Relaxed structures: Ru3ZnSi2

In Ru3ZnSi2, every Zn atom was replaced by Li, Cu or In. Each began in the structure of Ru3ZnSi2, and the atoms and the lattice relaxed within its symmetry.

Ru3LiSi2 (P4/mmm), relaxed in PBEsol:
{"group": "P4/mmm", "cell": {"a": 2.909, "c": 8.664}, "sites": [["Li", "1d", 0.5, 0.5, 0.5], ["Ru", "1a", 0, 0, 0], ["Ru", "2g", 0, 0, 0.3238], ["Si", "2h", 0.5, 0.5, 0.1756]]}

Ru3CuSi2 (P4/mmm), relaxed in PBEsol:
{"group": "P4/mmm", "cell": {"a": 2.897, "c": 8.862}, "sites": [["Cu", "1d", 0.5, 0.5, 0.5], ["Ru", "1a", 0, 0, 0], ["Ru", "2g", 0, 0, 0.3179], ["Si", "2h", 0.5, 0.5, 0.1696]]}

Ru3InSi2 (P4/mmm), relaxed in PBEsol:
{"group": "P4/mmm", "cell": {"a": 2.935, "c": 9.483}, "sites": [["In", "1d", 0.5, 0.5, 0.5], ["Ru", "1a", 0, 0, 0], ["Ru", "2g", 0, 0, 0.2968], ["Si", "2h", 0.5, 0.5, 0.1578]]}

Ru3LiSi2 (P4/mmm), held on the lattice of Ru3ZnSi2, relaxed in r2SCAN:
{"group": "P4/mmm", "cell": {"a": 2.914, "c": 8.965}, "sites": [["Li", "1d", 0.5, 0.5, 0.5], ["Ru", "1a", 0, 0, 0], ["Ru", "2g", 0, 0, 0.3147], ["Si", "2h", 0.5, 0.5, 0.1711]]}

Ru3LiSi2 (P4/mmm), held on the lattice of Ru3ZnSi2, relaxed in PBEsol:
{"group": "P4/mmm", "cell": {"a": 2.91, "c": 8.929}, "sites": [["Li", "1d", 0.5, 0.5, 0.5], ["Ru", "1a", 0, 0, 0], ["Ru", "2g", 0, 0, 0.3163], ["Si", "2h", 0.5, 0.5, 0.1718]]}
